Relaxed structures: LaYRh6B2

The amount of Ir in LaYRh6B2 was varied, by putting it in place of one Rh atom (site 3 of 3) in cells of 40, 20 and 10 atoms. In each cell the atoms and the lattice relaxed.

Ir substituting for Rh (site 3 of 3) in LaYRh6B2 (P4/mmm), 16.7% Ir, relaxed in PBE:
10
Lattice="4.2483 0 0 0 4.2483 0 0 0 8.4745" pbc="T T T"
La 0 0 0
Rh 2.124 2.124 0
B 2.124 2.124 2.114
Rh 2.124 0 2.194
Rh 0 2.124 2.194
Y 0 0 4.237
Ir 2.124 2.124 4.237
Rh 2.124 0 6.281
Rh 0 2.124 6.281
B 2.124 2.124 6.361
